Relaxed structures: MgLaPt

In MgLaPt, one Mg atom in 8 was replaced by Ag or Cd. All runs used one cell of 24 atoms, in which the atoms and the lattice relaxed.

MgLaPt (P4/nmm), relaxed in PBEsol (VASP):
{"group": "P4/nmm", "origin": 2, "cell": {"a": 4.217, "c": 7.724}, "sites": [["La", "2c", 0.25, 0.25, 0.344], ["Mg", "2a", 0.25, 0.75, 0], ["Pt", "2c", 0.25, 0.25, 0.752]]}

Ag substituting for Mg in MgLaPt (P4/nmm), 1 in 8, relaxed in r2SCAN (VASP):
{"group": "I-4m2", "cell": {"a": 8.395, "c": 16.003}, "sites": [["Ag", "2a", 0, 0, 0], ["La", "8i", 0, 0.2473, 0.8305], ["La", "8i", 0, 0.2501, 0.33], ["Mg", "2b", 0, 0, 0.5], ["Mg", "4f", 0, 0.5, 0.001], ["Mg", "8g", 0.2422, 0.2422, 0], ["Pt", "8i", 0, 0.2541, 0.618], ["Pt", "8i", 0, 0.255, 0.1281]]}

Ag substituting for Mg in MgLaPt (P4/nmm), 1 in 8, relaxed in PBEsol (VASP):
{"group": "I-4m2", "cell": {"a": 8.326, "c": 15.763}, "sites": [["Ag", "2a", 0, 0, 0], ["La", "8i", 0, 0.247, 0.829], ["La", "8i", 0, 0.2501, 0.3293], ["Mg", "2b", 0, 0, 0.5], ["Mg", "4f", 0, 0.5, 0.0007], ["Mg", "8g", 0.2413, 0.2413, 0], ["Pt", "8i", 0, 0.2537, 0.6212], ["Pt", "8i", 0, 0.2544, 0.1299]]}

Cd substituting for Mg in MgLaPt (P4/nmm), 1 in 8, relaxed in r2SCAN (VASP):
{"group": "I-4m2", "cell": {"a": 8.476, "c": 15.797}, "sites": [["Cd", "2a", 0, 0, 0], ["La", "8i", 0, 0.249, 0.8296], ["La", "8i", 0, 0.2507, 0.329], ["Mg", "2b", 0, 0, 0.5], ["Mg", "4f", 0, 0.5, 0.0009], ["Mg", "8g", 0.2478, 0.2478, 0], ["Pt", "8i", 0, 0.2531, 0.6196], ["Pt", "8i", 0, 0.2546, 0.1264]]}

Cd substituting for Mg in MgLaPt (P4/nmm), 1 in 8, relaxed in PBEsol (VASP):
{"group": "I-4m2", "cell": {"a": 8.394, "c": 15.62}, "sites": [["Cd", "2a", 0, 0, 0], ["La", "8i", 0, 0.2487, 0.8283], ["La", "8i", 0, 0.2505, 0.3282], ["Mg", "2b", 0, 0, 0.5], ["Mg", "4f", 0, 0.5, 0.0007], ["Mg", "8g", 0.2471, 0.2471, 0], ["Pt", "8i", 0, 0.2528, 0.6226], ["Pt", "8i", 0, 0.2542, 0.1284]]}
